Trigonal GeHgS2 from first principles

This crystal was built from SnHgS2 (P3m1) by replacing Sn by Ge.

Method
VASP relaxed the cell in r2SCAN, with PBE PAW potentials (S, Ge_d, Hg), a 500 eV cutoff, Gaussian smearing of 0.1 eV. A copy was also relaxed with PBEsol (VASP) and the machine-learned potential PET-OMat-S.

Computing times, on virtual CPUs of a shared AMD EPYC server
Method | k-points | One run
r2SCAN (VASP) | 12×12×4 | 3.6 min on 1 CPU
PBEsol (VASP) | 12×12×4 | 58 s on 1 CPU
SCAN (VASP) | 12×12×4 | 4.5 min on 1 CPU
HSE12 (VASP) | 6×6×2 | 3 min on 16 CPUs
HSE06 (VASP) | 6×6×2 | 2.8 min on 16 CPUs
PET-OMat-S | n/a | under 1 s on 1 CPU
One run is the wall time to compute the 4-atom cell from scratch, at fixed geometry with those k-points, plus any analysis of its bands, orbitals and charges, which differs between methods.

A machine-learned potential finds that this structure, once disturbed, distorts and gains at least 10 meV per atom. The formation energy's elemental references include the S8 molecule.

Structure
data_GeHgS2
_symmetry_space_group_name_H-M 'P3m1'
_symmetry_Int_Tables_number 156
_cell_length_a 3.412
_cell_length_b 3.412
_cell_length_c 9.424
_cell_angle_alpha 90
_cell_angle_beta 90
_cell_angle_gamma 120
loop_
_atom_site_label
_atom_site_fract_x
_atom_site_fract_y
_atom_site_fract_z
S1 0 0 0.6123
S2 0.6667 0.3333 0.3183
Ge1 0.3333 0.6667 0.4655
Hg1 0 0 0.995

Ge has 6 S at 2.41 Å.

Stability
At 0 K, r2SCAN finds it unstable against strain.

Properties
Property | Method and value
Formation energy (eV/atom) | r2SCAN gives −0.185, PBEsol gives −0.173, PET-OMat-S gives −0.150
Volume per atom (Å³) | r2SCAN gives 23.76, PBEsol gives 22.34, PET-OMat-S gives 26.29
Highest TO phonon at Γ (cm⁻¹) | PBEsol gives 393, PET-OMat-S gives 394

It has no band gap in r2SCAN. LMBJ in the program VASP has no result, as it failed a test of convergence.